Computed properties of Ca8PN4 (F-43m)

The starting structure is a calculated one from the Alexandria database (agm003671722).

Method
We optimised the atoms and lattice with plane-wave PBEsol in our DFT code, keeping the symmetry. For comparison we relaxed it with the machine-learned potential PET-OMat-S.

Computing times, on virtual CPUs of a shared AMD EPYC server
Method | k-points | One run
PBEsol (our DFT code) | 5×5×5 | 29 s on 1 CPU
r2SCAN (VASP) | 5×5×5 | not given
HSE06 (our DFT code) | 5×5×5 | 44 s on 6 CPUs
PET-OMat-S | n/a | under 1 s on 1 CPU
One run is the wall time to compute the 13-atom cell from scratch, at fixed geometry with those k-points, plus any analysis of its bands, orbitals and charges, which differs between methods.

The formation energy's elemental references include orthorhombic P. The density of states is a broadened average over interpolated bands, and can be 20% or more from the value at the Fermi level itself.

Properties
Property | PBEsol | PET-OMat-S
Formation energy (eV/atom) | −0.849 | −0.825
Volume per atom (Å³) | 22.00 | 22.80
Bulk modulus (GPa) | 52 | n/a
Density of states within 0.4 eV of E_F (states/eV per atom) | 0.20 | n/a
Shear modulus (GPa) | 10 | n/a
Debye temperature from elasticity (K) | 246 | n/a
Highest phonon at Γ (cm⁻¹) | 473 | 462

It has no band gap in PBEsol. It has none in HSE06 either.

Stability
At 0 K, PBEsol finds no imaginary vibration at the zone centre, though PET-OMat-S finds it unstable, with imaginary vibration at the zone centre (down to 54i cm⁻¹).

Structure
The crystal is cubic (F-43m). Its primitive cell in extended XYZ format, in Å:
13
Lattice="0 5.2291 5.2291 5.2291 0 5.2291 5.2291 5.2291 0" pbc="T T T"
N 3.946 6.512 3.946
N 3.946 3.946 6.512
N 6.512 6.512 6.512
N 6.512 3.946 3.946
P 0 0 0
Ca 6.745 8.942 6.745
Ca 6.745 6.745 8.942
Ca 8.942 8.942 8.942
Ca 8.942 6.745 6.745
Ca 6.354 4.104 6.354
Ca 6.354 6.354 4.104
Ca 4.104 4.104 4.104
Ca 4.104 6.354 6.354